Relaxed structures: Na4Au2AsSb

One point defect at a time was put into Na4Au2AsSb: As vacancy; Sb vacancy. The perfect cell has 32 atoms. Its lattice was held, and the atoms relaxed.

Na4Au2AsSb (Amm2), relaxed in r2SCAN (VASP):
{"group": "Amm2", "cell": {"a": 5.85, "b": 9.028, "c": 7.298}, "sites": [["As", "2b", 0.5, 0, 0.9591], ["Au", "4c", 0.2519, 0, 0.6792], ["Na", "4d", 0, 0.1738, 0.0008], ["Na", "4e", 0.5, 0.1841, 0.3181], ["Sb", "2a", 0, 0, 0.3741]]}

Na4Au2AsSb (Amm2), relaxed in PBEsol (VASP):
{"group": "Amm2", "cell": {"a": 5.787, "b": 9.048, "c": 7.257}, "sites": [["As", "2b", 0.5, 0, 0.9602], ["Au", "4c", 0.2515, 0, 0.6787], ["Na", "4d", 0, 0.1757, 0.001], ["Na", "4e", 0.5, 0.184, 0.319], ["Sb", "2a", 0, 0, 0.3717]]}

A neutral As vacancy in Na4Au2AsSb (Amm2), 32-atom cell, relaxed in r2SCAN (VASP):
{"group": "Fmm2", "cell": {"a": 11.7, "b": 18.055, "c": 14.596}, "sites": [["As", "4a", 0, 0, 0.272], ["As", "8c", 0, 0.2482, 0.021], ["Au", "8d", 0.1149, 0, 0.9111], ["Au", "8d", 0.1303, 0, 0.4079], ["Au", "16e", 0.1238, 0.2486, 0.6613], ["Na", "8c", 0, 0.0899, 0.0905], ["Na", "8c", 0, 0.093, 0.5793], ["Na", "8c", 0, 0.151, 0.8443], ["Na", "8c", 0, 0.1617, 0.3413], ["Na", "16e", 0.2394, 0.088, 0.25], ["Na", "16e", 0.2465, 0.1629, 0.0003], ["Sb", "8b", 0.25, 0.25, 0.3138], ["Sb", "8d", 0.2423, 0, 0.5671]]}

A neutral As vacancy in Na4Au2AsSb (Amm2), 32-atom cell, relaxed in PBEsol (VASP):
{"group": "Fmm2", "cell": {"a": 11.574, "b": 18.096, "c": 14.515}, "sites": [["As", "4a", 0, 0, 0.2702], ["As", "8c", 0, 0.249, 0.0212], ["Au", "8d", 0.1148, 0, 0.9129], ["Au", "8d", 0.1297, 0, 0.4071], ["Au", "16e", 0.124, 0.248, 0.6621], ["Na", "8c", 0, 0.0904, 0.0895], ["Na", "8c", 0, 0.0925, 0.5789], ["Na", "8c", 0, 0.1513, 0.8443], ["Na", "8c", 0, 0.1615, 0.3397], ["Na", "16e", 0.2425, 0.0888, 0.2495], ["Na", "16e", 0.2474, 0.1627, 0.0012], ["Sb", "8b", 0.25, 0.25, 0.3155], ["Sb", "8d", 0.2442, 0, 0.5658]]}

A neutral Sb vacancy in Na4Au2AsSb (Amm2), 32-atom cell, relaxed in r2SCAN (VASP):
{"group": "Fmm2", "cell": {"a": 11.7, "b": 18.055, "c": 14.596}, "sites": [["As", "8b", 0.25, 0.25, 0.2692], ["As", "8d", 0.2416, 0, 0.0181], ["Au", "8d", 0.114, 0, 0.6592], ["Au", "8d", 0.1386, 0, 0.1684], ["Au", "16e", 0.1246, 0.2442, 0.9075], ["Na", "8c", 0, 0.0856, 0.008], ["Na", "8c", 0, 0.0863, 0.4989], ["Na", "8c", 0, 0.1459, 0.7433], ["Na", "8c", 0, 0.1689, 0.2501], ["Na", "16e", 0.2412, 0.0932, 0.343], ["Na", "16e", 0.2498, 0.1585, 0.09], ["Sb", "4a", 0, 0, 0.3118], ["Sb", "8c", 0, 0.2496, 0.5615]]}

A neutral Sb vacancy in Na4Au2AsSb (Amm2), 32-atom cell, relaxed in PBEsol (VASP):
{"group": "Fmm2", "cell": {"a": 11.574, "b": 18.096, "c": 14.515}, "sites": [["As", "8b", 0.25, 0.25, 0.269], ["As", "8d", 0.2448, 0, 0.0194], ["Au", "8d", 0.1148, 0, 0.6606], ["Au", "8d", 0.1352, 0, 0.1672], ["Au", "16e", 0.1248, 0.2445, 0.9086], ["Na", "8c", 0, 0.086, 0.0054], ["Na", "8c", 0, 0.0875, 0.4993], ["Na", "8c", 0, 0.1469, 0.7444], ["Na", "8c", 0, 0.1676, 0.2507], ["Na", "16e", 0.2432, 0.0929, 0.3413], ["Na", "16e", 0.2497, 0.1586, 0.0889], ["Sb", "4a", 0, 0, 0.3138], ["Sb", "8c", 0, 0.2499, 0.0631]]}
